Crystal record: Ca3Mg3In2 (P-62m)

This crystal was modelled from Ca3Mg3Zn2 (P-62m) by replacing Zn by In.

Our DFT code relaxed the cell in r2SCAN, with our DFT code's soft PAW datasets, plane waves to 500 eV, Gaussian smearing of 0.1 eV. That geometry also served for the hybrid HSE06 (our DFT code). A copy was also relaxed with PBEsol (our DFT code) and the machine-learned potential PET-OMAD-S.

Computing times, on virtual CPUs of a shared AMD EPYC server
Method | k-points | One run
r2SCAN (our DFT code) | 5×5×8 | 78 s on 1 CPU
r2SCAN (VASP) | 5×5×8 | not given
PBEsol (our DFT code) | 5×5×8 | 34 s on 1 CPU
r2SCAN+D3(BJ) (VASP) | 5×5×8 | not given
HSE06 (our DFT code) | 4×4×7 | 2.4 min on 4 CPUs
N12-SX (VASP) | 4×4×8 | not given
PET-OMAD-S | n/a | under 1 s on 1 CPU
One run is the wall time to compute the 8-atom cell from scratch, at fixed geometry with those k-points, plus any analysis of its bands, orbitals and charges, which differs between methods. N12-SX (VASP) takes its exact exchange from every second k-point along each axis.

HSE06 tends to make a metal's bands too wide and its moments too large, so a GGA is often nearer to measurement. The density of states is a broadened average over interpolated bands, and can be 20% or more from the value at the Fermi level itself.

Formation energy (eV/atom): r2SCAN gives −0.262, PBEsol gives −0.235, PET-OMAD-S gives −0.234
Volume per atom (Å³): r2SCAN gives 29.37, PBEsol gives 28.48, PET-OMAD-S gives 28.64
Bulk modulus (GPa): PBEsol gives 32, PET-OMAD-S gives 30
Density of states at E_F (states/eV per atom): r2SCAN gives 0.50, HSE06 gives 0.56, PBEsol gives 0.56
Shear modulus (GPa): PBEsol gives 14, PET-OMAD-S gives 14
Debye temperature from elasticity (K): PBEsol gives 232, PET-OMAD-S gives 234

It has no band gap in r2SCAN. It has none in HSE06 or N12-SX either. With 7×7×11 k-points in place of 5×5×8, r2SCAN gives a density of states at E_F of 0.55 states/eV per atom.

At 0 K, PBEsol finds an imaginary vibration in a supercell of 96 atoms, which may only come from too few k-points.

data_Ca3Mg3In2
_symmetry_space_group_name_H-M 'P-62m'
_symmetry_Int_Tables_number 189
_cell_length_a 8.071
_cell_length_b 8.071
_cell_length_c 4.165
_cell_angle_alpha 90
_cell_angle_beta 90
_cell_angle_gamma 120
loop_
_atom_site_label
_atom_site_fract_x
_atom_site_fract_y
_atom_site_fract_z
Mg1 0 0.7647 0.5
Ca1 0 0.4047 0
In1 0.3333 0.6667 0.5